Relaxed structures: SrGeTeO6

Films of SrGeTeO6 with (11-20) faces were cut to different thicknesses. Each has the bulk's composition, and bare surfaces. The in-plane lattice was held at the bulk's, and all atoms relaxed.

SrGeTeO6 (P312), relaxed in HSE06 (VASP):
{"group": "P312", "cell": {"a": 5.069, "c": 5.451}, "sites": [["Ge", "1d", "1/3", "2/3", 0.5], ["O", "6l", 0.0026, 0.3819, 0.6959], ["Sr", "1a", 0, 0, 0], ["Te", "1f", "2/3", "1/3", 0.5]]}

The (11-20) surface of SrGeTeO6 (P312), 5.1 Å film, relaxed in HSE06 (VASP):
18
Lattice="5.4508 0 0 0 8.7802 0 0 0 17.5189" pbc="T T F"
O 4.342 6.308 6.602
O 4.3 2.535 6.691
Sr 0.306 4.318 6.936
O 2.421 0.029 7.189
Ge 3.502 1.463 7.708
Te 3.462 7.35 7.769
O 1.851 2.545 7.928
O 1.927 6.186 7.966
O 4.705 8.778 8.086
O 0.746 4.388 9.433
O 3.524 1.796 9.553
O 3.6 6.935 9.591
Te 1.989 2.96 9.75
Ge 1.949 5.853 9.811
O 3.03 4.419 10.33
Sr 5.145 8.708 10.582
O 1.151 6.925 10.828
O 1.108 1.918 10.917

The (11-20) surface of SrGeTeO6 (P312), 5.1 Å film, relaxed in PBEsol (VASP):
18
Lattice="5.4167 0 0 0 8.8271 0 0 0 17.5189" pbc="T T F"
O 4.331 6.328 6.563
O 4.275 2.563 6.674
Sr 0.297 4.344 6.964
O 2.377 0.037 7.169
Ge 3.48 1.474 7.696
Te 3.445 7.387 7.75
O 1.815 2.553 7.919
O 1.892 6.202 7.958
O 4.71 0.006 8.07
O 0.707 4.419 9.449
O 3.525 1.789 9.561
O 3.602 6.967 9.6
Te 1.972 2.973 9.769
Ge 1.937 5.887 9.823
O 3.04 4.451 10.35
Sr 5.12 8.758 10.555
O 1.142 6.977 10.844
O 1.086 1.914 10.955

The (11-20) surface of SrGeTeO6 (P312), 5.1 Å film, relaxed in r2SCAN (VASP):
18
Lattice="5.4411 0 0 0 8.8017 0 0 0 17.5189" pbc="T T F"
O 4.336 6.313 6.593
O 4.307 2.542 6.675
Sr 0.325 4.336 6.924
O 2.406 0.034 7.186
Ge 3.507 1.468 7.703
Te 3.455 7.367 7.767
O 1.852 2.551 7.916
O 1.907 6.199 7.96
O 4.715 8.798 8.083
O 0.726 4.397 9.436
O 3.534 1.798 9.559
O 3.589 6.952 9.603
Te 1.986 2.966 9.752
Ge 1.934 5.868 9.816
O 3.035 4.435 10.333
Sr 5.116 8.737 10.595
O 1.135 6.943 10.844
O 1.105 1.912 10.926

The (11-20) surface of SrGeTeO6 (P312), 7.6 Å film, relaxed in HSE06 (VASP):
27
Lattice="5.4508 0 0 0 8.7802 0 0 0 20.0671" pbc="T T F"
O 3.982 6.16 6.437
O 3.996 2.622 6.506
Sr 5.442 4.258 7.429
O 4.499 8.759 7.418
O 2.058 0.054 7.496
Ge 3.312 1.48 7.531
Te 3.256 7.341 7.58
O 1.883 2.685 8.338
O 1.902 6.15 8.291
O 3.932 1.691 9.263
O 3.933 7.056 9.322
O 3.865 4.417 9.544
Sr 0 0.02 10.034
Te 2.725 2.943 10.034
Ge 2.725 5.831 10.034
O 1.586 4.417 10.523
O 1.517 7.056 10.745
O 1.519 1.691 10.805
O 3.568 2.685 11.729
O 3.549 6.15 11.776
Ge 2.139 1.48 12.536
Te 2.195 7.341 12.487
O 3.393 0.054 12.571
Sr 0.009 4.258 12.638
O 0.952 8.759 12.649
O 1.455 2.622 13.561
O 1.469 6.16 13.63

The (11-20) surface of SrGeTeO6 (P312), 7.6 Å film, relaxed in PBEsol (VASP):
27
Lattice="5.4167 0 0 0 8.8271 0 0 0 20.0671" pbc="T T F"
O 3.984 6.165 6.423
O 3.996 2.656 6.496
O 4.5 8.812 7.385
O 2.012 0.068 7.503
Ge 3.298 1.495 7.51
Sr 5.407 4.29 7.472
Te 3.235 7.377 7.559
O 1.85 2.697 8.317
O 1.861 6.169 8.286
O 3.938 1.697 9.254
O 3.933 7.089 9.324
O 3.874 4.447 9.554
Sr 0 0.013 10.034
Te 2.708 2.953 10.034
Ge 2.708 5.864 10.034
O 1.543 4.447 10.513
O 1.484 7.089 10.744
O 1.478 1.697 10.813
O 3.567 2.697 11.75
O 3.555 6.169 11.781
Te 2.181 7.377 12.508
O 3.405 0.068 12.565
Ge 2.119 1.495 12.557
Sr 0.01 4.29 12.595
O 0.917 8.812 12.682
O 1.421 2.656 13.571
O 1.433 6.165 13.644

The (11-20) surface of SrGeTeO6 (P312), 7.6 Å film, relaxed in r2SCAN (VASP):
27
Lattice="5.4411 0 0 0 8.8017 0 0 0 20.0671" pbc="T T F"
O 3.937 6.153 6.429
O 3.945 2.647 6.489
Sr 5.419 4.275 7.438
O 4.45 8.785 7.356
Ge 3.266 1.491 7.517
O 1.99 0.059 7.557
Te 3.209 7.358 7.566
O 1.846 2.688 8.342
O 1.858 6.154 8.302
O 3.929 1.695 9.244
O 3.926 7.073 9.304
O 3.865 4.428 9.534
Sr 0 0.017 10.034
Te 2.721 2.946 10.034
Ge 2.721 5.844 10.034
O 1.576 4.428 10.533
O 1.512 1.695 10.823
O 1.515 7.073 10.763
O 3.596 2.688 11.725
O 3.583 6.154 11.765
O 3.451 0.059 12.51
Te 2.232 7.358 12.501
Ge 2.175 1.491 12.551
Sr 0.022 4.275 12.629
O 0.991 8.785 12.711
O 1.496 2.647 13.578
O 1.504 6.153 13.638

The (11-20) surface of SrGeTeO6 (P312), 10.2 Å film, relaxed in HSE06 (VASP):
36
Lattice="5.4508 0 0 0 8.7802 0 0 0 22.6153" pbc="T T F"
O 3.789 6.131 6.409
O 3.797 2.655 6.502
O 4.392 8.77 7.309
Sr 5.309 4.234 7.432
Ge 3.21 1.479 7.548
O 1.969 0.049 7.576
Te 3.182 7.337 7.593
O 1.715 2.576 8.43
O 1.789 6.255 8.403
O 3.91 1.706 9.234
O 3.988 7.023 9.254
O 3.734 4.399 9.394
Sr 0.234 0.022 9.728
Te 2.671 2.939 10.043
Ge 2.708 5.845 10.058
O 1.568 4.424 10.578
O 1.763 7.209 10.934
O 1.703 1.579 10.969
O 3.748 5.97 11.647
O 3.687 2.819 11.682
O 3.883 0.034 12.037
Ge 2.743 1.455 12.558
Te 2.78 7.329 12.572
Sr 5.217 4.412 12.887
O 1.717 0.009 13.221
O 1.462 2.633 13.362
O 1.54 6.096 13.381
O 3.662 1.865 14.212
O 3.736 6.966 14.185
Te 2.268 2.947 15.023
O 3.482 4.439 15.039
Ge 2.241 5.869 15.067
Sr 0.142 8.625 15.183
O 1.059 4.38 15.306
O 1.654 7.045 16.113
O 1.661 1.741 16.206

The (11-20) surface of SrGeTeO6 (P312), 10.2 Å film, relaxed in PBEsol (VASP):
36
Lattice="5.4167 0 0 0 8.8271 0 0 0 22.6153" pbc="T T F"
O 3.807 6.131 6.393
O 3.804 2.694 6.497
O 4.402 8.826 7.274
Ge 3.202 1.496 7.529
Sr 5.294 4.266 7.465
O 1.937 0.062 7.561
Te 3.174 7.372 7.566
O 1.676 2.572 8.41
O 1.746 6.286 8.385
O 3.914 1.706 9.231
O 3.988 7.06 9.255
O 3.727 4.428 9.378
Sr 0.26 0.022 9.676
Te 2.648 2.952 10.042
Ge 2.684 5.876 10.047
O 1.517 4.456 10.567
O 1.731 7.254 10.917
O 1.672 1.571 10.976
O 3.745 5.984 11.639
O 3.686 2.84 11.699
O 3.899 0.042 12.048
Ge 2.732 1.463 12.568
Te 2.768 7.366 12.573
Sr 5.157 4.436 12.939
O 1.69 0.015 13.237
O 1.429 2.647 13.36
O 1.503 6.119 13.384
O 3.671 1.873 14.231
O 3.741 6.985 14.206
Te 2.243 2.959 15.049
O 3.479 4.475 15.054
Ge 2.215 5.909 15.086
Sr 0.123 8.68 15.151
O 1.015 4.412 15.341
O 1.613 7.107 16.119
O 1.609 1.718 16.223

The (11-20) surface of SrGeTeO6 (P312), 10.2 Å film, relaxed in r2SCAN (VASP):
36
Lattice="5.4411 0 0 0 8.8017 0 0 0 22.6153" pbc="T T F"
O 3.779 6.125 6.404
O 3.785 2.684 6.502
O 4.376 8.795 7.279
Ge 3.193 1.491 7.54
Sr 5.321 4.26 7.455
O 1.937 0.055 7.584
Te 3.16 7.354 7.575
O 1.687 2.571 8.431
O 1.752 6.266 8.396
O 3.905 1.706 9.234
O 3.975 7.038 9.245
O 3.72 4.41 9.384
Sr 0.237 0.021 9.706
Te 2.657 2.943 10.047
Ge 2.69 5.857 10.05
O 1.538 4.435 10.581
O 1.749 7.23 10.929
O 1.692 1.574 10.98
O 3.749 5.974 11.636
O 3.692 2.83 11.686
O 3.903 0.034 12.034
Ge 2.751 1.456 12.565
Te 2.784 7.344 12.568
Sr 5.204 4.421 12.909
O 1.721 0.009 13.231
O 1.466 2.638 13.37
O 1.536 6.107 13.381
O 3.689 1.865 14.22
O 3.754 6.972 14.185
Te 2.281 2.953 15.04
O 3.505 4.456 15.031
Ge 2.249 5.892 15.076
Sr 0.12 8.661 15.16
O 1.065 4.394 15.336
O 1.656 7.084 16.113
O 1.662 1.724 16.211
